Tetragonal Mg7Sn from first principles

The starting structure is a calculated one from the Alexandria database (agm005547803).

We optimised the atoms and lattice with plane-wave r2SCAN in our DFT code, keeping the symmetry. For comparison we relaxed it with PBEsol (our DFT code) and the machine-learned potential MACE-MPA-0.

Computing times, on virtual CPUs of a shared AMD EPYC server
Method | k-points | One run
r2SCAN (our DFT code) | 8×8×8 | 65 s on 1 CPU
r2SCAN (VASP) | 8×8×8 | not given
PBEsol (our DFT code) | 8×8×8 | 47 s on 1 CPU
r2SCAN (our DFT code, second run) | 8×8×8 | 48 s on 1 CPU
HSE06 (our DFT code) | 8×8×8 | 44 s on 12 CPUs
MACE-MPA-0 | n/a | under 1 s on 1 CPU
One run is the wall time to compute the 8-atom cell from scratch, at fixed geometry with those k-points, plus any analysis of its bands, orbitals and charges, which differs between methods.

The density of states is a broadened average over interpolated bands, and can be 20% or more from the value at the Fermi level itself.

data_Mg7Sn
_symmetry_space_group_name_H-M 'I4/mmm'
_symmetry_Int_Tables_number 139
_cell_length_a 4.47
_cell_length_b 4.47
_cell_length_c 18.024
_cell_angle_alpha 90
_cell_angle_beta 90
_cell_angle_gamma 90
loop_
_atom_site_label
_atom_site_fract_x
_atom_site_fract_y
_atom_site_fract_z
Mg1 0 0 0
Mg2 0 0 0.2478
Mg3 0 0.5 0.1242
Sn1 0 0 0.5

At 0 K, PBEsol finds no imaginary vibration at the zone centre.

Formation energy (eV/atom): r2SCAN gives −0.053, PBEsol gives −0.073, MACE-MPA-0 gives −0.049
Volume per atom (Å³): r2SCAN gives 22.50, PBEsol gives 22.42, MACE-MPA-0 gives 22.95
Bulk modulus (GPa): PBEsol gives 41, MACE-MPA-0 gives 39
Density of states at E_F (states/eV per atom): r2SCAN gives 0.35, PBEsol gives 0.37
Shear modulus (GPa): PBEsol gives 23, MACE-MPA-0 gives 16
Debye temperature from elasticity (K): PBEsol gives 345, MACE-MPA-0 gives 288
Highest phonon at Γ (cm⁻¹): PBEsol gives 240, MACE-MPA-0 gives 203

It has no band gap in r2SCAN, and the states at the Fermi level are mainly Mg p and Mg s. It has none in HSE06 either.